Relaxed structures: FePt2Ni

In FePt2Ni, one Ni atom in 8 was replaced by Al or Ag. All runs used one cell of 32 atoms, in which the atoms and the lattice relaxed.

Al substituting for Ni in FePt2Ni (P4/mmm), 1 in 8, spin-polarized, relaxed in PBEsol:
{"group": "I4/mmm", "cell": {"a": 7.66, "c": 14.485}, "sites": [["Al", "2a", 0, 0, 0], ["Fe", "8f", 0.25, 0.25, 0.25], ["Fe", "8h", 0.2419, 0.2419, 0.5], ["Ni", "2b", 0, 0, 0.5], ["Ni", "4c", 0, 0.5, 0], ["Ni", "4d", 0, 0.5, 0.25], ["Ni", "4e", 0, 0, 0.2487], ["Pt", "16n", 0, 0.2501, 0.3736], ["Pt", "16n", 0, 0.2512, 0.1235]]}

Al substituting for Ni in FePt2Ni (P4/mmm), 1 in 8, spin-polarized, relaxed in r2SCAN:
{"group": "I4/mmm", "cell": {"a": 7.746, "c": 14.517}, "sites": [["Al", "2a", 0, 0, 0], ["Fe", "8f", 0.25, 0.25, 0.25], ["Fe", "8h", 0.2417, 0.2417, 0.5], ["Ni", "2b", 0, 0, 0.5], ["Ni", "4c", 0, 0.5, 0], ["Ni", "4d", 0, 0.5, 0.25], ["Ni", "4e", 0, 0, 0.2486], ["Pt", "16n", 0, 0.2502, 0.3735], ["Pt", "16n", 0, 0.251, 0.1231]]}

Ag substituting for Ni in FePt2Ni (P4/mmm), 1 in 8, spin-polarized, relaxed in PBEsol:
{"group": "I4/mmm", "cell": {"a": 7.651, "c": 14.644}, "sites": [["Ag", "2b", 0, 0, 0.5], ["Fe", "8f", 0.25, 0.25, 0.25], ["Fe", "8h", 0.2454, 0.2454, 0], ["Ni", "2a", 0, 0, 0], ["Ni", "4c", 0, 0.5, 0], ["Ni", "4d", 0, 0.5, 0.25], ["Ni", "4e", 0, 0, 0.2499], ["Pt", "16n", 0, 0.2494, 0.1251], ["Pt", "16n", 0, 0.2542, 0.3714]]}

Ag substituting for Ni in FePt2Ni (P4/mmm), 1 in 8, spin-polarized, relaxed in r2SCAN:
{"group": "I4/mmm", "cell": {"a": 7.752, "c": 14.636}, "sites": [["Ag", "2b", 0, 0, 0.5], ["Fe", "8f", 0.25, 0.25, 0.25], ["Fe", "8h", 0.2456, 0.2456, 0], ["Ni", "2a", 0, 0, 0], ["Ni", "4c", 0, 0.5, 0], ["Ni", "4d", 0, 0.5, 0.25], ["Ni", "4e", 0, 0, 0.25], ["Pt", "16n", 0, 0.2492, 0.125], ["Pt", "16n", 0, 0.2544, 0.3712]]}
